Relaxed structures: FePb2C6P6

In FePb2C6P6, every Pb atom was replaced by Si, Ge or Sn. Each began in the structure of FePb2C6P6, and the atoms and the lattice relaxed within its symmetry.

FePb2C6P6 (P-3), relaxed in rVV10 (our DFT code):
{"group": "P-3", "cell": {"a": 7.78, "c": 6.611}, "sites": [["C", "6g", 0.0012, 0.205, 0.848], ["Fe", "1a", 0, 0, 0], ["P", "6g", 0.0045, 0.4059, 0.7788], ["Pb", "2d", "1/3", "2/3", 0.4918]]}

FeSi2C6P6 (P-31m), relaxed in r2SCAN+rVV10 (our DFT code):
{"group": "P-31m", "cell": {"a": 6.819, "c": 6.619}, "sites": [["C", "6k", 0, 0.2188, 0.8361], ["Fe", "1a", 0, 0, 0], ["P", "6k", 0, 0.4271, 0.7219], ["Si", "2d", "1/3", "2/3", 0.5]]}

FeSi2C6P6 (P-31m), relaxed in LDA (CP2K):
{"group": "P-31m", "cell": {"a": 6.696, "c": 6.449}, "sites": [["C", "6k", 0, 0.2221, 0.8372], ["Fe", "1a", 0, 0, 0], ["P", "6k", 0, 0.4393, 0.7305], ["Si", "2d", "1/3", "2/3", 0.5]]}

FeGe2C6P6 (P-31m), unstable to distortion according to a learned potential, relaxed in r2SCAN+rVV10 (our DFT code):
{"group": "P-31m", "cell": {"a": 7.117, "c": 6.499}, "sites": [["C", "6k", 0, 0.2141, 0.8386], ["Fe", "1a", 0, 0, 0], ["Ge", "2d", "1/3", "2/3", 0.5], ["P", "6k", 0, 0.4218, 0.742]]}

FeGe2C6P6 (P-31m), unstable to distortion according to a learned potential, relaxed in LDA (CP2K):
{"group": "P-31m", "cell": {"a": 6.992, "c": 6.313}, "sites": [["C", "6k", 0, 0.2165, 0.8391], ["Fe", "1a", 0, 0, 0], ["Ge", "2d", "1/3", "2/3", 0.5], ["P", "6k", 0, 0.4318, 0.7506]]}

FeSn2C6P6 (P-31m), relaxed in r2SCAN+rVV10 (our DFT code):
{"group": "P-31m", "cell": {"a": 7.475, "c": 6.506}, "sites": [["C", "6k", 0, 0.2075, 0.8442], ["Fe", "1a", 0, 0, 0], ["P", "6k", 0, 0.4098, 0.7606], ["Sn", "2d", "1/3", "2/3", 0.5]]}

FeSn2C6P6 (P-31m), relaxed in LDA (CP2K):
{"group": "P-31m", "cell": {"a": 7.36, "c": 6.262}, "sites": [["C", "6k", 0, 0.2102, 0.8454], ["Fe", "1a", 0, 0, 0], ["P", "6k", 0, 0.4197, 0.773], ["Sn", "2d", "1/3", "2/3", 0.5]]}

FeGe2C6P6 (P-3), held on the lattice of FePb2C6P6, relaxed in rVV10 (our DFT code):
{"group": "P-3", "cell": {"a": 7.779, "c": 6.611}, "sites": [["C", "6g", 0.0182, 0.8064, 0.1576], ["Fe", "1a", 0, 0, 0], ["Ge", "2d", "1/3", "2/3", 0.437], ["P", "6g", 0.0054, 0.6082, 0.2526]]}

FeGe2C6P6 (P-3), held on the lattice of FePb2C6P6, relaxed in r2SCAN+rVV10 (our DFT code):
{"group": "P-3", "cell": {"a": 7.674, "c": 6.548}, "sites": [["C", "6g", 0.023, 0.8096, 0.1575], ["Fe", "1a", 0, 0, 0], ["Ge", "2d", "1/3", "2/3", 0.4358], ["P", "6g", 0.0108, 0.6125, 0.2585]]}
